Computed properties of Sr4ZnCdGe4O2S12 (P-4)

Sr4ZnCdGe4O2S12 was built from Sr2ZnGe2OS6 (P-421m) by replacing 50% of the Zn by Cd in an ordered pattern.

Method
The geometry is from HSE06 (420 eV cutoff) under symmetry constraints. Values from r2SCAN and the machine-learned potential SevenNet-0 follow a separate relaxation.

Computing times, on virtual CPUs of a shared AMD EPYC server
Method | k-points | One run
HSE06 | 2×2×3 | 2.2 min on 2 CPUs
r2SCAN | 3×3×4 | 90 s on 2 CPUs
r2SCAN (second run) | 3×3×4 | 52 s on 2 CPUs
DD-PBE0 | 2×2×2 | 2.1 min on 2 CPUs
SevenNet-0 | n/a | under 1 s on 1 CPU
One run is the wall time to compute the 24-atom cell from scratch, at fixed geometry with those k-points, plus any analysis of its bands, orbitals and charges, which differs between methods. One run of DD-PBE0 leaves out the run for its permittivity. Semilocal runs correct the energies, forces and stresses of HSE06 for a coarse k-mesh, and a single run's time leaves them out.

The formation energy's elemental references include the S8 molecule. The HSE06 k-mesh is coarse, which can put its gap about 0.05 eV off.

Properties
Property | Method and value
Band gap (eV) | HSE06 gives 3.65, r2SCAN gives 2.94
Formation energy (eV/atom) | HSE06 gives −1.370, r2SCAN gives −1.452, SevenNet-0 gives −1.260
Volume per atom (Å³) | HSE06 gives 23.83, r2SCAN gives 23.67, SevenNet-0 gives 24.31
Bulk modulus (GPa) | HSE06 gives 44, r2SCAN gives 47, SevenNet-0 gives 39
Harmonic-mean electron mass (m_e) | r2SCAN gives 0.289

In HSE06 the gap is nearly direct.

Stability
At 0 K, PBEsol in a DFT program finds no imaginary vibration at the zone centre.

Structure
{"space_group": "P-4 (No. 81)", "abc_angstrom": [9.575, 9.575, 6.239], "angles": [90, 90, 90], "sites": [["O", "2g", 0, 0.5, 0.1977], ["S", "4h", 0.6358, 0.1312, 0.2617], ["S", "4h", 0.0663, 0.1874, 0.261], ["S", "4h", 0.3232, 0.4413, 0.2434], ["Cd", "1a", 0, 0, 0], ["Zn", "1c", 0.5, 0.5, 0], ["Ge", "4h", 0.1267, 0.3775, 0.0828], ["Sr", "4h", 0.3449, 0.1609, 0.4945]]}